Relaxed structures: PbZrO3

In PbZrO3, a fraction x of the Pb atoms was replaced by Ba. Every composition used one cell of 15 atoms with 3 of these sites, and the atoms and the lattice relaxed.

BaPb2Zr3O9 (C2), relaxed in PBEsol (Quantum ESPRESSO):
{"group": "C2", "cell": {"a": 10.17, "b": 5.971, "c": 7.195, "beta": 90.18}, "sites": [["Ba", "2a", 0, 0.9367, 0], ["O", "2a", 0, 0.3961, 0], ["O", "4c", 0.0769, 0.6599, 0.3364], ["O", "4c", 0.0963, 0.1494, 0.3273], ["O", "4c", 0.1633, 0.8955, 0.6724], ["O", "4c", 0.2427, 0.6566, 0.9861], ["Pb", "4c", 0.1727, 0.4977, 0.6727], ["Zr", "2b", 0, 0.9382, 0.5], ["Zr", "4c", 0.163, 0.4323, 0.1681]]}

BaPb2Zr3O9 (C2), relaxed in r2SCAN (VASP):
{"group": "C2", "cell": {"a": 10.228, "b": 5.997, "c": 7.235, "beta": 90.18}, "sites": [["Ba", "2a", 0, 0.9368, 0], ["O", "2a", 0, 0.3992, 0], ["O", "4c", 0.0785, 0.6617, 0.3358], ["O", "4c", 0.0964, 0.1498, 0.3282], ["O", "4c", 0.1629, 0.8943, 0.673], ["O", "4c", 0.2436, 0.6549, 0.9859], ["Pb", "4c", 0.1748, 0.4972, 0.6742], ["Zr", "2b", 0, 0.937, 0.5], ["Zr", "4c", 0.1628, 0.4326, 0.1685]]}

Ba2PbZr3O9 (C2), relaxed in PBEsol (Quantum ESPRESSO):
{"group": "C2", "cell": {"a": 10.214, "b": 5.94, "c": 7.225, "beta": 90.13}, "sites": [["Ba", "4c", 0.1666, 0.1005, 0.1684], ["O", "2b", 0, 0.0667, 0.5], ["O", "4c", 0.0768, 0.8344, 0.8259], ["O", "4c", 0.0824, 0.3311, 0.8371], ["O", "4c", 0.1726, 0.5779, 0.1564], ["O", "4c", 0.2375, 0.822, 0.5025], ["Pb", "2b", 0, 0.664, 0.5], ["Zr", "2a", 0, 0.5912, 0], ["Zr", "4c", 0.1683, 0.1002, 0.6682]]}

BaZrO3 (Pm-3m), relaxed in HSE06 (VASP):
{"group": "Pm-3m", "cell": {"a": 4.193}, "sites": [["Ba", "1a", 0, 0, 0], ["O", "3c", 0, 0.5, 0.5], ["Zr", "1b", 0.5, 0.5, 0.5]]}
